Relaxed structures: SiGe

Films of SiGe with (11-20) faces were cut to different thicknesses. Hydrogen caps every broken bond. The in-plane lattice was held at the bulk's, and all atoms relaxed.

The (11-20) surface of SiGe (P63mc), 5.9 Å film, hydrogen-capped, relaxed in PBE:
20
Lattice="6.5115 0 0 0 6.8297 0 0 0 19.495" pbc="T T F"
H 3.576 1.856 6.539
H 0.32 4.974 6.539
H 0.462 1.836 6.576
H 3.718 4.994 6.576
Ge 4.079 1.124 7.812
Si 6.492 1.127 7.81
Ge 0.824 5.706 7.812
Si 3.236 5.703 7.81
Ge 0.816 2.283 9.748
Si 3.244 2.282 9.748
Ge 4.071 4.547 9.748
Si 6.499 4.548 9.748
Ge 4.079 1.124 11.683
Si 6.492 1.127 11.685
Ge 0.824 5.706 11.683
Si 3.236 5.703 11.685
H 0.462 1.836 12.919
H 3.718 4.994 12.919
H 3.576 1.856 12.956
H 0.32 4.974 12.956

The (11-20) surface of SiGe (P63mc), 7.9 Å film, hydrogen-capped, relaxed in PBE:
24
Lattice="6.5115 0 0 0 6.8297 0 0 0 21.4713" pbc="T T F"
H 3.575 1.86 6.544
H 0.319 4.97 6.544
H 0.463 1.837 6.58
H 3.718 4.992 6.58
Ge 4.08 1.123 7.814
Si 6.492 1.125 7.812
Ge 0.824 5.706 7.814
Si 3.236 5.704 7.812
Ge 0.814 2.279 9.755
Si 3.247 2.278 9.755
Ge 4.07 4.55 9.755
Si 6.503 4.552 9.755
Ge 4.07 1.136 11.717
Si 6.503 1.137 11.716
Ge 0.814 5.694 11.717
Si 3.247 5.692 11.716
Ge 0.824 2.292 13.657
Si 3.236 2.289 13.659
Ge 4.08 4.538 13.657
Si 6.492 4.54 13.659
H 0.319 1.555 14.928
H 3.718 1.577 14.891
H 0.463 5.252 14.891
H 3.575 5.275 14.928

The (11-20) surface of SiGe (P63mc), 9.9 Å film, hydrogen-capped, relaxed in PBE:
28
Lattice="6.5115 0 0 0 6.8297 0 0 0 23.4476" pbc="T T F"
H 3.575 1.859 6.546
H 0.319 4.971 6.546
H 0.463 1.836 6.583
H 3.719 4.994 6.583
Ge 4.08 1.123 7.817
Si 6.491 1.125 7.815
Ge 0.824 5.706 7.817
Si 3.236 5.705 7.815
Ge 0.815 2.28 9.757
Si 3.247 2.279 9.758
Ge 4.07 4.55 9.757
Si 6.502 4.551 9.758
Ge 4.069 1.139 11.724
Si 6.506 1.141 11.724
Ge 0.813 5.691 11.724
Si 3.25 5.689 11.724
Ge 0.815 2.28 13.69
Si 3.247 2.279 13.69
Ge 4.07 4.55 13.69
Si 6.502 4.551 13.69
Ge 4.08 1.123 15.63
Si 6.491 1.125 15.632
Ge 0.824 5.706 15.63
Si 3.236 5.705 15.632
H 0.463 1.836 16.865
H 3.575 1.859 16.902
H 0.319 4.971 16.902
H 3.719 4.994 16.865

The (11-20) surface of SiGe (P63mc), 11.9 Å film, hydrogen-capped, relaxed in PBE:
32
Lattice="6.5115 0 0 0 6.8297 0 0 0 25.4239" pbc="T T F"
H 3.575 1.859 6.549
H 0.319 4.97 6.549
H 0.463 1.836 6.585
H 3.719 4.994 6.585
Ge 4.08 1.124 7.82
Si 6.491 1.125 7.818
Ge 0.824 5.706 7.82
Si 3.236 5.705 7.818
Ge 0.815 2.28 9.761
Si 3.247 2.279 9.761
Ge 4.07 4.55 9.761
Si 6.502 4.55 9.761
Ge 4.069 1.138 11.726
Si 6.506 1.139 11.726
Ge 0.813 5.692 11.726
Si 3.25 5.69 11.726
Ge 0.813 2.277 13.697
Si 3.25 2.275 13.698
Ge 4.069 4.553 13.697
Si 6.506 4.554 13.698
Ge 4.07 1.135 15.663
Si 6.502 1.135 15.663
Ge 0.815 5.695 15.663
Si 3.247 5.694 15.663
Ge 0.824 2.291 17.604
Si 3.236 2.29 17.606
Ge 4.08 4.539 17.604
Si 6.491 4.54 17.606
H 3.719 1.579 18.839
H 0.463 5.25 18.839
H 0.319 1.556 18.875
H 3.575 5.274 18.875
